Relaxed structures: Ag5Sn

In Ag5Sn, every Ag atom was replaced by Cu, Pd or Au. Each began in the structure of Ag5Sn, and the atoms and the lattice relaxed within its symmetry.

Ag5Sn (C2), relaxed in mBEEF (VASP):
{"group": "C2", "cell": {"a": 8.904, "b": 5.102, "c": 5.685, "beta": 122.1}, "sites": [["Ag", "2a", 0, 0.0033, 0], ["Ag", "4c", 0.1661, 0.5044, 0.0007], ["Ag", "4c", 0.1661, 0.6687, 0.4985], ["Sn", "2b", 0, 0.1683, 0.5]]}

Ag5Sn (C2), relaxed in HSE06 (our DFT code):
{"group": "C2", "cell": {"a": 9.192, "b": 5.023, "c": 5.726, "beta": 122.53}, "sites": [["Ag", "2a", 0, 0.0141, 0], ["Ag", "4c", 0.1656, 0.6594, 0.4965], ["Ag", "4c", 0.1661, 0.5144, 0.001], ["Sn", "2b", 0, 0.1564, 0.5]]}

Ag5Sn (C2), relaxed in AM05 (SIESTA):
{"group": "C2", "cell": {"a": 8.787, "b": 5.052, "c": 5.607, "beta": 122.0}, "sites": [["Ag", "2a", 0, 0.9991, 0], ["Ag", "4c", 0.1641, 0.5058, 0], ["Ag", "4c", 0.1679, 0.6692, 0.5035], ["Sn", "2b", 0, 0.1689, 0.5]]}

Cu5Sn (C2), relaxed in r2SCAN (our DFT code):
{"group": "C2", "cell": {"a": 7.992, "b": 4.588, "c": 5.079, "beta": 122.18}, "sites": [["Cu", "2a", 0, 0.9933, 0], ["Cu", "4c", 0.1604, 0.5088, 0.9995], ["Cu", "4c", 0.1685, 0.6692, 0.5042], ["Sn", "2b", 0, 0.1686, 0.5]]}

Cu5Sn (C2), relaxed in mBEEF (VASP):
{"group": "C2", "cell": {"a": 7.976, "b": 4.582, "c": 5.046, "beta": 122.07}, "sites": [["Cu", "2a", 0, 0.9985, 0], ["Cu", "4c", 0.1606, 0.5081, 0.9991], ["Cu", "4c", 0.1666, 0.6676, 0.5012], ["Sn", "2b", 0, 0.1679, 0.5]]}

Cu5Sn (C2), relaxed in AM05 (SIESTA):
{"group": "C2", "cell": {"a": 7.955, "b": 4.558, "c": 5.039, "beta": 122.17}, "sites": [["Cu", "2a", 0, 0.9911, 0], ["Cu", "4c", 0.1594, 0.5103, 0.9994], ["Cu", "4c", 0.17, 0.6689, 0.508], ["Sn", "2b", 0, 0.1683, 0.5]]}

Pd5Sn (started in C2), relaxed in PBEsol (our DFT code) (doubtful: it relaxed to a cell whose proportions differ from the given one's by over 8%):
{"group": "R32", "cell": {"a": 4.801, "c": 13.785}, "sites": [["Pd", "6c", 0, 0, 0.1661], ["Pd", "9d", 0, 0.668, 0], ["Sn", "3b", 0, 0, 0.5]]}

Pd5Sn (C2), relaxed in mBEEF (VASP):
{"group": "C2", "cell": {"a": 8.327, "b": 4.805, "c": 5.388, "beta": 120.96}, "sites": [["Pd", "2a", 0, 0.0032, 0], ["Pd", "4c", 0.1656, 0.6691, 0.4972], ["Pd", "4c", 0.1666, 0.5038, 0.0002], ["Sn", "2b", 0, 0.169, 0.5]]}

Pd5Sn (started in C2), relaxed in HSE06 (our DFT code):
{"group": "R32", "cell": {"a": 4.838, "c": 13.868}, "sites": [["Pd", "6c", 0, 0, 0.1654], ["Pd", "9d", 0, 0.6661, 0], ["Sn", "3b", 0, 0, 0.5]]}

Pd5Sn (C2), relaxed in AM05 (SIESTA):
{"group": "C2", "cell": {"a": 8.32, "b": 4.801, "c": 5.368, "beta": 121.1}, "sites": [["Pd", "2a", 0, 0.001, 0], ["Pd", "4c", 0.1656, 0.5045, 0.0003], ["Pd", "4c", 0.1663, 0.6693, 0.4992], ["Sn", "2b", 0, 0.1694, 0.5]]}

Au5Sn (C2), relaxed in r2SCAN (our DFT code):
{"group": "C2", "cell": {"a": 8.946, "b": 5.135, "c": 5.705, "beta": 122.63}, "sites": [["Au", "2a", 0, 0.9968, 0], ["Au", "4c", 0.1632, 0.5044, 0.9991], ["Au", "4c", 0.17, 0.6714, 0.5102], ["Sn", "2b", 0, 0.1696, 0.5]]}

Au5Sn (C2), relaxed in mBEEF (VASP):
{"group": "C2", "cell": {"a": 8.859, "b": 5.059, "c": 5.649, "beta": 122.6}, "sites": [["Au", "2a", 0, 0.9962, 0], ["Au", "4c", 0.1626, 0.5037, 0.998], ["Au", "4c", 0.1705, 0.6725, 0.5116], ["Sn", "2b", 0, 0.1693, 0.5]]}

Pd5Sn (C2), held on the lattice of Ag5Sn, relaxed in r2SCAN (our DFT code):
{"group": "C2", "cell": {"a": 8.906, "b": 5.105, "c": 5.683, "beta": 122.09}, "sites": [["Pd", "2a", 0, 0.0064, 0], ["Pd", "4c", 0.1638, 0.6656, 0.4948], ["Pd", "4c", 0.169, 0.5066, 0.0038], ["Sn", "2b", 0, 0.1673, 0.5]]}

Pd5Sn (C2), held on the lattice of Ag5Sn, relaxed in PBEsol (our DFT code):
{"group": "C2", "cell": {"a": 8.792, "b": 5.049, "c": 5.612, "beta": 122.08}, "sites": [["Pd", "2a", 0, 0.003, 0], ["Pd", "4c", 0.165, 0.6678, 0.4965], ["Pd", "4c", 0.1669, 0.5055, 0.0017], ["Sn", "2b", 0, 0.1684, 0.5]]}

Pd5Sn (C2), held on the lattice of Ag5Sn, relaxed in mBEEF (VASP):
{"group": "C2", "cell": {"a": 8.904, "b": 5.101, "c": 5.685, "beta": 122.1}, "sites": [["Pd", "2a", 0, 0.0096, 0], ["Pd", "4c", 0.1627, 0.6621, 0.4939], ["Pd", "4c", 0.1713, 0.5094, 0.0066], ["Sn", "2b", 0, 0.1655, 0.5]]}

Pd5Sn (C2), held on the lattice of Ag5Sn, relaxed in AM05 (SIESTA):
{"group": "C2", "cell": {"a": 8.788, "b": 5.052, "c": 5.609, "beta": 122.03}, "sites": [["Pd", "2a", 0, 0.0012, 0], ["Pd", "4c", 0.1655, 0.6686, 0.4973], ["Pd", "4c", 0.1659, 0.5055, 0.0007], ["Sn", "2b", 0, 0.1687, 0.5]]}
